Computed properties of HfRhPtSi (I-4m2)

HfRhPtSi was built from HfRhPtAl (I-4m2) by replacing Al by Si.

Method
We optimised the atoms and lattice with plane-wave PBEsol, keeping the symmetry. For comparison we relaxed it with the hybrid HSE06.

Computing times, on virtual CPUs of a shared AMD EPYC server
Method | k-points | One run
PBEsol | 12×12×12 | 56 s on 1 CPU
r2SCAN | 12×12×12 | 79 s on 1 CPU
HSE06 | 10×10×10 | 61 s on 6 CPUs
PBEsol+DMFT (w2dynamics) | 14×14×14 | not given
One run is the wall time to compute the 4-atom cell from scratch, at fixed geometry with those k-points, plus any analysis of its bands, orbitals and charges, which differs between methods. DMFT's k-points and times are for primitive cells, which can have fewer atoms, and one run covers its bands and all the iterations of its loop.

A machine-learned potential finds that this structure, once disturbed, distorts and gains at least 48 meV per atom. The plasma energy is the unscreened one, from the bands' slopes on the Fermi surface, which was sampled on a fine grid of its own, and not on the k-mesh. It is not the plasmon's energy, which is shifted by transitions between bands. Among metals that have been measured, Drude fits to optical data mostly come within 10% of such values for simple and noble metals. They are up to about 40% lower for transition metals and their compounds, and lower still for strongly correlated ones. The mean over directions is a root mean square. Spin-orbit coupling can matter with Hf and Pt: in tests on metals with 5d elements, it lowered the plasma energy by 5% typically and 17% at most. The product ρλ of resistivity and mean free path follows from the Fermi surface alone, which was sampled on a fine grid of its own, and not on the k-mesh. It assumes one mean free path λ for all electrons, and gives neither ρ nor λ by itself. The smaller it is, the less resistivity a thin film's or wire's surfaces add. As a guide to real films it is rough: among metals that have been measured, fits to resistivity against thickness match it for some, and are larger for most, at times tenfold. The mean over directions is a harmonic one. Spin-orbit coupling can matter with Hf and Pt: in tests on W and Pt, it raised ρλ by 10 to 25%. HSE06 tends to make a metal's bands too wide and its moments too large, so a GGA is often nearer to measurement.

Structure
The crystal is tetragonal (I-4m2). Its primitive cell in extended XYZ format, in Å:
4
Lattice="-1.9713 1.9713 3.8957 1.9713 -1.9713 3.8957 1.9713 1.9713 -3.8957" pbc="T T T"
Si 0 0 3.896
Rh 1.971 0 1.948
Hf 0 0 0
Pt 0 1.971 1.948

Stability
At 0 K, PBEsol finds it unstable against strain.

Properties
Formation energy (eV/atom): PBEsol gives −0.839, HSE06 gives −0.958
Volume per atom (Å³): PBEsol gives 15.14, HSE06 gives 15.29
Drude plasma energy (mean over directions), in eV: PBEsol gives 4.15
Resistivity times mean free path, ρλ (mean over directions), in 10⁻¹⁶ Ω m²: PBEsol gives 13.1

It has no band gap in PBEsol. It has none in HSE06 either. Dynamical mean-field theory (PBEsol+DMFT in w2dynamics; U = 4.5 eV and J = 0.67 eV on Rh d) describes the paramagnet at 600 K. Such results depend on U and J. The paramagnet is a Fermi liquid. It has a mass enhancement of 1.0 and no large unscreened d moment.